Relaxed structures: Mg2PN3

In Mg2PN3, a fraction x of the P atoms was replaced by As. Every composition used one cell of 12 atoms with 2 of these sites, and the atoms and the lattice relaxed.

Mg2PN3 (Cmc21), relaxed in MS-B86bl (VASP):
{"group": "Cmc2_1", "cell": {"a": 9.781, "b": 5.694, "c": 4.74}, "sites": [["Mg", "8b", 0.163, 0.1661, 0.4996], ["N", "4a", 0, 0.3909, 0.3743], ["N", "8b", 0.1403, 0.1974, 0.9498], ["P", "4a", 0, 0.3386, 0.0205]]}

Mg4AsPN6 (Cm), relaxed in r2SCAN+D3(BJ) (our DFT code):
{"group": "Cm", "cell": {"a": 5.68, "b": 9.794, "c": 4.845, "beta": 90.18}, "sites": [["As", "2a", 0.1612, 0.5, 0.4818], ["Mg", "4b", 0.1659, 0.1623, 0.4906], ["Mg", "4b", 0.3373, 0.3327, 0.9932], ["N", "2a", 0.1126, 0.5, 0.1056], ["N", "2a", 0.3691, 0, 0.6335], ["N", "4b", 0.1969, 0.1395, 0.0615], ["N", "4b", 0.3122, 0.3492, 0.56], ["P", "2a", 0.3325, 0, 0.9811]]}

Mg4AsPN6 (Cm), relaxed in MS-B86bl (VASP):
{"group": "Cm", "cell": {"a": 5.746, "b": 9.896, "c": 4.926, "beta": 90.21}, "sites": [["As", "2a", 0.1603, 0.5, 0.4829], ["Mg", "4b", 0.1658, 0.1617, 0.4881], ["Mg", "4b", 0.3377, 0.3329, 0.991], ["N", "2a", 0.1119, 0.5, 0.1056], ["N", "2a", 0.3675, 0, 0.6372], ["N", "4b", 0.1978, 0.1389, 0.0623], ["N", "4b", 0.3123, 0.3486, 0.5607], ["P", "2a", 0.3328, 0, 0.9825]]}

Mg2AsN3 (Cmc21), relaxed in MS-B86bl (VASP):
{"group": "Cmc2_1", "cell": {"a": 10.014, "b": 5.8, "c": 5.099}, "sites": [["As", "4a", 0, 0.3334, 0.0161], ["Mg", "8b", 0.1659, 0.1628, 0.5176], ["N", "4a", 0, 0.3658, 0.3841], ["N", "8b", 0.1502, 0.1878, 0.9292]]}
